Trigonal Ru4Ge3C from first principles

Ru4Ge3C was modelled from Ru4Ge3Si (R3; itself made from RuGe by substitution) by replacing Si by C.

How was it computed?
GPAW relaxed the cell in PBE, with GPAW's PBE PAW data sets, plane waves to 550 eV, Gaussian smearing of 0.02 eV. That geometry also served for the hybrid HSE06 (VASP). A copy was also relaxed with the machine-learned potential PET-MAD-S 1.6+D3(BJ).

Computing times, on virtual CPUs of a shared server
Method | k-points | One run
PBE (GPAW) | 5×5×5 | 1.7 min on 2 CPUs
r2SCAN (VASP) | 5×5×5 | not given
HSE06 (VASP) | 3×3×3 | not given
PET-MAD-S 1.6+D3(BJ) | n/a | under 1 s on 1 CPU
One run is the wall time to compute the 8-atom cell from scratch, at fixed geometry with those k-points, plus any analysis of its bands, orbitals and charges, which differs between methods.

The HSE06 k-mesh misses a band edge, which was reached by a step of 0.22 eV along the PBE bands. The formation energy's elemental references include diamond-cubic C.

Where are the atoms?
The crystal is trigonal (R3). Its primitive cell in POSCAR format:
Ru4Ge3C
1.0
3.5342 2.0405 2.5698
-3.5342 2.0405 2.5698
0 -4.081 2.5698
C Ge Ru
1 3 4
Direct
0.9336 0.9336 0.9336
0.0952 0.5838 0.4349
0.4349 0.0952 0.5838
0.5838 0.4349 0.0952
0.3186 0.8655 0.1089
0.1089 0.3186 0.8655
0.6595 0.6595 0.6595
0.8655 0.1089 0.3186

What does the calculation predict?
Property | PBE | HSE06 | PET-MAD-S 1.6+D3(BJ)
Band gap (eV) | 0.06 | 0.56 | n/a
Formation energy (eV/atom) | 0.048 | n/a | 0.018
Volume per atom (Å³) | 13.90 | n/a | 13.40
Bulk modulus (GPa) | n/a | n/a | 190

What is known of its stability?
At 0 K, PET-MAD-S 1.6+D3(BJ) finds no imaginary vibration in a supercell of 64 atoms. In PBE it is unstable against its elements.